Crystal record: PdCo2S4 (Fd-3m)

PdCo2S4 was derived from NiCo2S4 (Fd-3m) by replacing Ni by Pd.

VASP relaxed the cell in PBEsol, with PBE PAW potentials (S, Co, Pd), a 450 eV cutoff, Gaussian smearing of 0.1 eV. A copy was also relaxed with the machine-learned potential PET-OMat-S, r2SCAN (VASP) and LDA (GPAW).

Computing times, on virtual CPUs of a shared Intel Xeon server
Method | k-points | One run
PBEsol (VASP) | 6×6×6 | not given
LDA (GPAW) | 6×6×6 | 2.2 min on 4 CPUs
r2SCAN (VASP) | 6×6×6 | not given
PET-OMat-S | n/a | under 1 s on 1 CPU
One run is the wall time to compute the 14-atom cell from scratch, at fixed geometry with those k-points, plus any analysis of its bands, orbitals and charges, which differs between methods.

The properties listed below are for a state with no moment on Co. The formation energy's elemental references include the S8 molecule. The density of states is a broadened average over interpolated bands, and can be 20% or more from the value at the Fermi level itself. The k-mesh alone can make changes of about 3% in the density of states, so its trend here is hardly resolved.

{"space_group": "Fd-3m (No. 227, origin choice 1)", "abc_angstrom": [9.428, 9.428, 9.428], "angles": [90, 90, 90], "sites": [["S", "32e", 0.1096, 0.1096, 0.3904], ["Co", "16d", 0.125, 0.125, 0.625], ["Pd", "8a", 0, 0, 0]]}

Property | Method and value
Formation energy (eV/atom) | PBEsol gives −0.526, PET-OMat-S gives −0.411, LDA gives −0.661
Volume per atom (Å³) | PBEsol gives 14.96, PET-OMat-S gives 15.68, r2SCAN gives 15.47, LDA gives 14.64
Density of states within 0.4 eV of E_F (states/eV per atom) | PBEsol gives 0.52, r2SCAN gives 0.50, LDA gives 0.50

It has no band gap in PBEsol, and the states at the Fermi level are mainly Co d and S p.

At 0 K, PET-OMat-S finds it unstable, with imaginary vibration at the zone centre (down to 58i cm⁻¹).